Computed properties of BaSrNi2Si2 (P4mm)

This crystal was modelled from BaCaNi2Si2 (P4mm) by replacing Ca by Sr.

How was it computed?
The geometry is from PBEsol (420 eV cutoff) under symmetry constraints. Values from the hybrid HSE06 follow a separate relaxation.

Computing times, on virtual CPUs of a shared AMD EPYC server
Method | k-points | One run
PBEsol | 9×9×4 | 41 s on 1 CPU
r2SCAN | 9×9×4 | 41 s on 1 CPU
HSE06 | 7×7×3 | 82 s on 2 CPUs
One run is the wall time to compute the 6-atom cell from scratch, at fixed geometry with those k-points, plus any analysis of its bands, orbitals and charges, which differs between methods.

The properties listed below are for a state with no moment on Ni. The plasma energy is the unscreened one, from the bands' slopes on the Fermi surface, which was sampled on a fine grid of its own, and not on the k-mesh. It is not the plasmon's energy, which is shifted by transitions between bands. Among metals that have been measured, Drude fits to optical data mostly come within 10% of such values for simple and noble metals. They are up to about 40% lower for transition metals and their compounds, and lower still for strongly correlated ones. The mean over directions is a root mean square, and can be far from the value in any one direction: here the values in the basal plane and along c differ by a factor of up to 1.8. The resistivity is only the part that phonons cause in a perfect, ordered crystal, by the Boltzmann equation with harmonic phonons and no thermal expansion. In tests, half of 74 compounds measured 1.1 to 2 times r2SCAN's value, or 1.2 to 2.1 times PBEsol's, in part from their defects. A quarter measured more, carbides often several times as much, and a few about a third less than was computed. The mean over directions is the inverse of the mean conductivity, and is near a polycrystal's value. HSE06 tends to make a metal's bands too wide and its moments too large, so a GGA is often nearer to measurement.

Where are the atoms?
{"space_group": "P4mm (No. 99)", "abc_angstrom": [3.979, 3.979, 9.142], "angles": [90, 90, 90], "sites": [["Si", "1a", 0, 0, 0.5559], ["Si", "1b", 0.5, 0.5, 0.7961], ["Sr", "1b", 0.5, 0.5, 0.3939], ["Ni", "2c", 0, 0.5, 0.6759], ["Ba", "1a", 0, 0, 0.9821]]}

What does the calculation predict?
Property | PBEsol | HSE06
Formation energy (eV/atom) | −0.533 | −0.475
Volume per atom (Å³) | 24.12 | 25.11
Resistivity from phonons at 300 K (mean over directions), in μΩ cm | 32.6 | n/a
Drude plasma energy (mean over directions), in eV | 3.79 | n/a

It has no band gap in PBEsol. It has none in HSE06 either.

What is known of its stability?
At 0 K, PBEsol finds no imaginary vibration in a supercell of 108 atoms.